Relaxed structures: Au5Sn

In Au5Sn, one Sn atom in 4 was replaced by Ge, In or Bi. All runs used one cell of 24 atoms, in which the atoms and the lattice relaxed.

Ge substituting for Sn in Au5Sn (R32), 1 in 4, relaxed in PBE (GPAW):
{"group": "R32", "cell": {"a": 10.288, "c": 14.808}, "sites": [["Au", "6c", 0, 0, 0.3287], ["Au", "9e", 0, 0.1648, 0.5], ["Au", "9e", 0, 0.6651, 0.5], ["Au", "18f", 0.0035, 0.502, 0.6698], ["Au", "18f", 0.0036, 0.1681, 0.8354], ["Ge", "3a", 0, 0, 0], ["Sn", "9d", 0, 0.4991, 0]]}

Bi substituting for Sn in Au5Sn (R32), 1 in 4, relaxed in PBE (GPAW):
{"group": "R32", "cell": {"a": 10.417, "c": 14.771}, "sites": [["Au", "6c", 0, 0, 0.3299], ["Au", "9e", 0, 0.1613, 0.5], ["Au", "9e", 0, 0.6561, 0.5], ["Au", "18f", 0.0029, 0.1729, 0.1696], ["Au", "18f", 0.0043, 0.5009, 0.3285], ["Bi", "3a", 0, 0, 0], ["Sn", "9d", 0, 0.5032, 0]]}
